Relaxed structures: Mg2Ge

In Mg2Ge, a fraction x of the Ge atoms was replaced by Sn. Every composition used one cell of 12 atoms with 4 of these sites, and the atoms and the lattice relaxed.

Mg8SnGe3 (Pm-3m), relaxed in PBEsol (VASP):
{"group": "Pm-3m", "cell": {"a": 6.457}, "sites": [["Ge", "3c", 0, 0.5, 0.5], ["Mg", "8g", 0.2549, 0.2549, 0.2549], ["Sn", "1a", 0, 0, 0]]}

Mg4SnGe (P4/mmm), relaxed in LDA (Quantum ESPRESSO):
{"group": "P4/mmm", "cell": {"a": 4.566, "c": 6.503}, "sites": [["Ge", "1d", 0.5, 0.5, 0.5], ["Mg", "4i", 0, 0.5, 0.2604], ["Sn", "1a", 0, 0, 0]]}
